Relaxed structures: LaYBi2

In LaYBi2, one Bi atom in 14 was replaced by Si, P or Ge. All runs used one cell of 28 atoms, in which the atoms and the lattice relaxed.

LaYBi2 (R-3m), relaxed in HSE06:
{"group": "R-3m", "cell": {"a": 4.582, "c": 22.343}, "sites": [["Bi", "6c", 0, 0, 0.2457], ["La", "3a", 0, 0, 0], ["Y", "3b", 0, 0, 0.5]]}

LaYBi2 (R-3m), relaxed in HISS:
{"group": "R-3m", "cell": {"a": 4.584, "c": 22.372}, "sites": [["Bi", "6c", 0, 0, 0.2457], ["La", "3a", 0, 0, 0], ["Y", "3b", 0, 0, 0.5]]}

Si substituting for Bi in LaYBi2 (R-3m), 1 in 14, relaxed in r2SCAN:
{"group": "R3", "cell": {"a": 12.103, "c": 22.334}, "sites": [["Bi", "3a", 0, 0, 0.9599], ["Bi", "9b", 0.0439, 0.2386, 0.6279], ["Bi", "9b", 0.0489, 0.2385, 0.1355], ["Bi", "9b", 0.1378, 0.7101, 0.9586], ["Bi", "9b", 0.1435, 0.7156, 0.4686], ["La", "3a", 0, 0, 0.7143], ["La", "9b", 0.0437, 0.2262, 0.3844], ["La", "9b", 0.1428, 0.7156, 0.7142], ["Si", "3a", 0, 0, 0.4677], ["Y", "3a", 0, 0, 0.2147], ["Y", "9b", 0.0489, 0.2396, 0.8812], ["Y", "9b", 0.1533, 0.7097, 0.2109]]}

Si substituting for Bi in LaYBi2 (R-3m), 1 in 14, relaxed in PBEsol:
{"group": "R3", "cell": {"a": 11.934, "c": 21.976}, "sites": [["Bi", "3a", 0, 0, 0.04], ["Bi", "9b", 0.0427, 0.8034, 0.7083], ["Bi", "9b", 0.0493, 0.8103, 0.1983], ["Bi", "9b", 0.1378, 0.4278, 0.0384], ["Bi", "9b", 0.1439, 0.4279, 0.531], ["La", "3a", 0, 0, 0.2857], ["La", "9b", 0.0491, 0.8098, 0.9523], ["La", "9b", 0.1505, 0.4408, 0.2825], ["Si", "3a", 0, 0, 0.5324], ["Y", "3a", 0, 0, 0.7852], ["Y", "9b", 0.0424, 0.8197, 0.4557], ["Y", "9b", 0.1429, 0.4273, 0.7856]]}

Si substituting for Bi in LaYBi2 (R-3m), 1 in 14, relaxed in HSE06:
{"group": "R3", "cell": {"a": 12.067, "c": 22.235}, "sites": [["Bi", "3a", 0, 0, 0.3258], ["Bi", "9b", 0.0432, 0.8041, 0.9939], ["Bi", "9b", 0.049, 0.8102, 0.4838], ["Bi", "9b", 0.1384, 0.428, 0.3244], ["Bi", "9b", 0.1438, 0.4282, 0.8168], ["La", "3a", 0, 0, 0.5714], ["La", "9b", 0.049, 0.8095, 0.2382], ["La", "9b", 0.1509, 0.4407, 0.568], ["Si", "3a", 0, 0, 0.8183], ["Y", "3a", 0, 0, 0.0709], ["Y", "9b", 0.0429, 0.8201, 0.7415], ["Y", "9b", 0.1426, 0.4271, 0.0712]]}

P substituting for Bi in LaYBi2 (R-3m), 1 in 14, relaxed in r2SCAN:
{"group": "R3", "cell": {"a": 12.08, "c": 22.281}, "sites": [["Bi", "3a", 0, 0, 0.9598], ["Bi", "9b", 0.0433, 0.2378, 0.6278], ["Bi", "9b", 0.05, 0.2398, 0.1353], ["Bi", "9b", 0.1379, 0.7096, 0.9589], ["Bi", "9b", 0.1431, 0.7166, 0.4686], ["La", "3a", 0, 0, 0.7146], ["La", "9b", 0.0435, 0.2261, 0.3842], ["La", "9b", 0.1431, 0.7158, 0.714], ["P", "3a", 0, 0, 0.4687], ["Y", "3a", 0, 0, 0.2147], ["Y", "9b", 0.049, 0.2398, 0.8812], ["Y", "9b", 0.1545, 0.709, 0.2107]]}

P substituting for Bi in LaYBi2 (R-3m), 1 in 14, relaxed in PBEsol:
{"group": "R3", "cell": {"a": 11.917, "c": 21.907}, "sites": [["Bi", "3a", 0, 0, 0.1027], ["Bi", "9b", 0.0425, 0.2382, 0.7711], ["Bi", "9b", 0.0503, 0.2398, 0.2784], ["Bi", "9b", 0.1365, 0.7087, 0.1014], ["Bi", "9b", 0.1433, 0.7168, 0.6113], ["La", "3a", 0, 0, 0.8574], ["La", "9b", 0.0425, 0.2246, 0.5272], ["La", "9b", 0.1434, 0.7161, 0.8571], ["P", "3a", 0, 0, 0.6112], ["Y", "3a", 0, 0, 0.3577], ["Y", "9b", 0.0491, 0.2398, 0.0239], ["Y", "9b", 0.1551, 0.708, 0.3534]]}

P substituting for Bi in LaYBi2 (R-3m), 1 in 14, relaxed in HSE06:
{"group": "R3", "cell": {"a": 12.044, "c": 22.175}, "sites": [["Bi", "3a", 0, 0, 0.1027], ["Bi", "9b", 0.0431, 0.2378, 0.7707], ["Bi", "9b", 0.0501, 0.2398, 0.2783], ["Bi", "9b", 0.1375, 0.7093, 0.1016], ["Bi", "9b", 0.1431, 0.7166, 0.6115], ["La", "3a", 0, 0, 0.8574], ["La", "9b", 0.0433, 0.226, 0.527], ["La", "9b", 0.1431, 0.7158, 0.8569], ["P", "3a", 0, 0, 0.6112], ["Y", "3a", 0, 0, 0.3577], ["Y", "9b", 0.049, 0.2398, 0.0241], ["Y", "9b", 0.1547, 0.7088, 0.3535]]}

Ge substituting for Bi in LaYBi2 (R-3m), 1 in 14, relaxed in r2SCAN:
{"group": "R3", "cell": {"a": 12.106, "c": 22.34}, "sites": [["Bi", "3a", 0, 0, 0.9599], ["Bi", "9b", 0.044, 0.2386, 0.6279], ["Bi", "9b", 0.0488, 0.2385, 0.1355], ["Bi", "9b", 0.138, 0.7103, 0.9586], ["Bi", "9b", 0.1435, 0.7156, 0.4686], ["Ge", "3a", 0, 0, 0.4676], ["La", "3a", 0, 0, 0.7143], ["La", "9b", 0.0438, 0.2268, 0.3842], ["La", "9b", 0.1428, 0.7155, 0.7142], ["Y", "3a", 0, 0, 0.2147], ["Y", "9b", 0.0489, 0.2395, 0.8812], ["Y", "9b", 0.1529, 0.7099, 0.211]]}

Ge substituting for Bi in LaYBi2 (R-3m), 1 in 14, relaxed in PBEsol:
{"group": "R3", "cell": {"a": 11.939, "c": 21.985}, "sites": [["Bi", "3a", 0, 0, 0.04], ["Bi", "9b", 0.043, 0.8037, 0.7082], ["Bi", "9b", 0.0492, 0.8103, 0.1983], ["Bi", "9b", 0.138, 0.4278, 0.0385], ["Bi", "9b", 0.1438, 0.428, 0.531], ["Ge", "3a", 0, 0, 0.5325], ["La", "3a", 0, 0, 0.2857], ["La", "9b", 0.0489, 0.8098, 0.9523], ["La", "9b", 0.1499, 0.4399, 0.2828], ["Y", "3a", 0, 0, 0.7853], ["Y", "9b", 0.0428, 0.8191, 0.4554], ["Y", "9b", 0.143, 0.4274, 0.7856]]}

Ge substituting for Bi in LaYBi2 (R-3m), 1 in 14, relaxed in HSE06:
{"group": "R3", "cell": {"a": 12.071, "c": 22.245}, "sites": [["Bi", "3a", 0, 0, 0.9599], ["Bi", "9b", 0.044, 0.2387, 0.6279], ["Bi", "9b", 0.0488, 0.2384, 0.1356], ["Bi", "9b", 0.1378, 0.7102, 0.9585], ["Bi", "9b", 0.1435, 0.7155, 0.4686], ["Ge", "3a", 0, 0, 0.4673], ["La", "3a", 0, 0, 0.7143], ["La", "9b", 0.0438, 0.2269, 0.3841], ["La", "9b", 0.1428, 0.7155, 0.7142], ["Y", "3a", 0, 0, 0.2148], ["Y", "9b", 0.0488, 0.2395, 0.8812], ["Y", "9b", 0.1526, 0.7099, 0.2111]]}

Ge substituting for Bi in LaYBi2 (R-3m), 1 in 14, relaxed in HISS:
{"group": "R3", "cell": {"a": 12.077, "c": 22.264}, "sites": [["Bi", "3a", 0, 0, 0.0401], ["Bi", "9b", 0.0437, 0.8047, 0.7081], ["Bi", "9b", 0.0488, 0.8102, 0.198], ["Bi", "9b", 0.1389, 0.4281, 0.0389], ["Bi", "9b", 0.1437, 0.4283, 0.5311], ["Ge", "3a", 0, 0, 0.5326], ["La", "3a", 0, 0, 0.2857], ["La", "9b", 0.0488, 0.8094, 0.9525], ["La", "9b", 0.1505, 0.4398, 0.2824], ["Y", "3a", 0, 0, 0.7853], ["Y", "9b", 0.0434, 0.8193, 0.4556], ["Y", "9b", 0.1426, 0.4272, 0.7855]]}
